VPtNi2Si4 (Pm)

This crystal was built from ZrPtNi2Si4 (Pm; itself made from PtSi by substitution) by replacing Zr by Hf, then replacing Hf by V.

The geometry is from PBEsol (VASP, 500 eV cutoff) under symmetry constraints. Single-point runs followed with revTPSS (VASP) and LDA (GPAW). Values from the machine-learned potential PET-OMat-S follow a separate relaxation.

Computing times, on virtual CPUs of a shared Intel Xeon server
Method | k-points | One run
PBEsol (VASP) | 7×10×6 | not given
LDA (GPAW) | 7×10×6 | 5.1 min on 8 CPUs
revTPSS (VASP) | 7×10×6 | not given
PET-OMat-S | n/a | under 1 s on 1 CPU
One run is the wall time to compute the 8-atom cell from scratch, at fixed geometry with those k-points, plus any analysis of its bands, orbitals and charges, which differs between methods.

A machine-learned potential finds that this structure, once disturbed, distorts and gains at least 19 meV per atom. The density of states is a broadened average over interpolated bands, and can be 20% or more from the value at the Fermi level itself. The spins were started parallel, and another order may lie lower.

The crystal is monoclinic (Pm). Its primitive cell in extended XYZ format, in Å:
8
Lattice="0 -1.1063 4.9598 -3.5228 0 0 0 -6.1943 -0.0702" pbc="T T T"
Si 0 -2.517 3.605
Si -1.761 -5.77 1.311
Si 0 -2.451 1.083
Si -1.761 -4.633 4.091
Ni -1.761 -1.496 2.607
Ni -1.761 -1.379 0.067
V 0 -6.41 4.501
Pt 0 -4.545 2.292

At 0 K, PET-OMat-S finds it unstable, with imaginary vibration in a supercell of 64 atoms (down to 48i cm⁻¹).

Formation energy (eV/atom): PBEsol gives −0.377, PET-OMat-S gives −0.310
Spin moment per atom (μB): PBEsol gives 0.07, revTPSS gives 0.11, LDA gives 0.00
Volume per atom (Å³): PBEsol gives 13.56, PET-OMat-S gives 13.94
Bulk modulus (GPa): PET-OMat-S gives 158
Density of states at E_F (states/eV per atom): PBEsol gives 0.55, revTPSS gives 0.48, LDA gives 0.60

It has no band gap in PBEsol, and the states at the Fermi level are mainly V d and Ni d.